Relaxed structures: Zr2V3Ru

Films of Zr2V3Ru with (10-10) faces were cut to different thicknesses. Each has the bulk's composition, and bare surfaces. The in-plane lattice was held at the bulk's, and all atoms relaxed.

Zr2V3Ru (P63/mmc), relaxed in r2SCAN:
{"group": "P6_3/mmc", "cell": {"a": 5.282, "c": 8.179}, "sites": [["Ru", "2a", 0, 0, 0], ["V", "6h", 0.1686, 0.3373, 0.75], ["Zr", "4f", "1/3", "2/3", 0.0598]]}

Zr2V3Ru (P63/mmc), relaxed in PBEsol:
{"group": "P6_3/mmc", "cell": {"a": 5.225, "c": 8.137}, "sites": [["Ru", "2a", 0, 0, 0], ["V", "6h", 0.1689, 0.3378, 0.75], ["Zr", "4f", "1/3", "2/3", 0.0596]]}

The (10-10) surface of Zr2V3Ru (P63/mmc), 4.5 Å film, relaxed in r2SCAN:
12
Lattice="5.2825 0 0 0 8.1781 0 0 0 16.0569" pbc="T T F"
Zr 0 0.513 6.576
Zr 0 3.576 6.576
V 2.641 2.045 6.763
V 1.228 6.134 7.382
V 4.054 6.134 7.382
Ru 2.641 0 8.028
Ru 2.641 4.089 8.028
V 1.228 2.045 8.675
V 4.054 2.045 8.675
V 2.641 6.134 9.293
Zr 0 4.602 9.481
Zr 0 7.665 9.481

The (10-10) surface of Zr2V3Ru (P63/mmc), 4.5 Å film, relaxed in PBEsol:
12
Lattice="5.225 0 0 0 8.1365 0 0 0 16.0569" pbc="T T F"
Zr 0 0.523 6.603
Zr 0 3.546 6.603
V 2.612 2.034 6.797
V 1.202 6.102 7.32
V 4.023 6.102 7.32
Ru 2.612 0 8.028
Ru 2.612 4.068 8.028
V 1.202 2.034 8.737
V 4.023 2.034 8.737
V 2.612 6.102 9.26
Zr 0 4.591 9.454
Zr 0 7.614 9.454

The (10-10) surface of Zr2V3Ru (P63/mmc), 9.0 Å film, relaxed in r2SCAN:
24
Lattice="5.2825 0 0 0 8.1781 0 0 0 20.5818" pbc="T T F"
Zr 0 0.516 6.559
Zr 0 3.574 6.559
V 2.641 2.045 6.7
V 1.249 6.134 7.326
V 4.034 6.134 7.326
Ru 2.641 4.136 7.977
Ru 2.641 8.131 7.977
V 1.267 2.045 8.759
V 4.016 2.045 8.759
Zr 0 4.586 9.539
Zr 0 7.682 9.539
V 2.641 6.134 9.554
Zr 2.641 0.496 11.043
V 0 2.045 11.028
Zr 2.641 3.593 11.043
V 1.374 6.134 11.823
V 3.908 6.134 11.823
Ru 0 0.047 12.605
Ru 0 4.042 12.605
V 1.393 2.045 13.255
V 3.89 2.045 13.255
V 0 6.134 13.882
Zr 2.641 4.605 14.022
Zr 2.641 7.663 14.022

The (10-10) surface of Zr2V3Ru (P63/mmc), 9.0 Å film, relaxed in PBEsol:
24
Lattice="5.225 0 0 0 8.1365 0 0 0 20.5818" pbc="T T F"
Zr 0 0.519 6.621
Zr 0 3.549 6.621
V 2.612 2.034 6.68
V 1.23 6.102 7.341
V 3.995 6.102 7.341
Ru 2.612 4.094 7.987
Ru 2.612 8.111 7.987
V 1.257 2.034 8.807
V 3.968 2.034 8.807
Zr 0 4.559 9.547
Zr 0 7.645 9.547
V 2.612 6.102 9.554
Zr 2.612 0.491 11.035
V 0 2.034 11.028
Zr 2.612 3.577 11.035
V 1.355 6.102 11.775
V 3.87 6.102 11.775
Ru 0 0.026 12.595
Ru 0 4.042 12.595
V 1.383 2.034 13.241
V 3.842 2.034 13.241
V 0 6.102 13.901
Zr 2.612 4.587 13.961
Zr 2.612 7.617 13.961

The (10-10) surface of Zr2V3Ru (P63/mmc), 13.6 Å film, relaxed in r2SCAN:
36
Lattice="5.2825 0 0 0 8.1781 0 0 0 25.1066" pbc="T T F"
Zr 0 0.52 6.536
Zr 0 3.569 6.536
V 2.641 2.045 6.684
V 1.25 6.134 7.305
V 4.032 6.134 7.305
Ru 2.641 4.129 7.964
Ru 2.641 8.138 7.964
V 1.274 2.045 8.752
V 4.009 2.045 8.752
Zr 0 4.591 9.505
V 2.641 6.134 9.513
Zr 0 7.676 9.505
Zr 2.641 0.481 11.017
V 0 2.045 10.982
Zr 2.641 3.609 11.017
V 1.342 6.134 11.811
V 3.941 6.134 11.811
Ru 0 0 12.553
Ru 0 4.089 12.553
V 1.342 2.045 13.296
V 3.941 2.045 13.296
Zr 2.641 4.57 14.089
V 0 6.134 14.125
Zr 2.641 7.698 14.089
Zr 0 0.502 15.602
V 2.641 2.045 15.594
Zr 0 3.587 15.602
V 1.274 6.134 16.354
V 4.009 6.134 16.354
Ru 2.641 0.04 17.143
Ru 2.641 4.049 17.143
V 1.25 2.045 17.802
V 4.032 2.045 17.802
V 2.641 6.134 18.423
Zr 0 4.609 18.57
Zr 0 7.658 18.57

The (10-10) surface of Zr2V3Ru (P63/mmc), 13.6 Å film, relaxed in PBEsol:
36
Lattice="5.225 0 0 0 8.1365 0 0 0 25.1066" pbc="T T F"
Zr 0 0.522 6.618
Zr 0 3.546 6.618
V 2.612 2.034 6.683
V 1.232 6.102 7.341
V 3.993 6.102 7.341
Ru 2.612 4.088 7.995
Ru 2.612 8.116 7.995
V 1.264 2.034 8.814
V 3.961 2.034 8.814
Zr 0 4.567 9.535
V 2.612 6.102 9.535
Zr 0 7.638 9.535
Zr 2.612 0.476 11.037
V 0 2.034 10.998
Zr 2.612 3.592 11.037
V 1.327 6.102 11.805
V 3.898 6.102 11.805
Ru 0 0 12.553
Ru 0 4.068 12.553
V 1.327 2.034 13.302
V 3.898 2.034 13.302
Zr 2.612 4.544 14.07
V 0 6.102 14.109
Zr 2.612 7.661 14.07
Zr 0 0.499 15.571
V 2.612 2.034 15.572
Zr 0 3.57 15.571
V 1.264 6.102 16.293
V 3.961 6.102 16.293
Ru 2.612 0.02 17.112
Ru 2.612 4.048 17.112
V 1.232 2.034 17.766
V 3.993 2.034 17.766
V 2.612 6.102 18.423
Zr 0 4.591 18.488
Zr 0 7.614 18.488
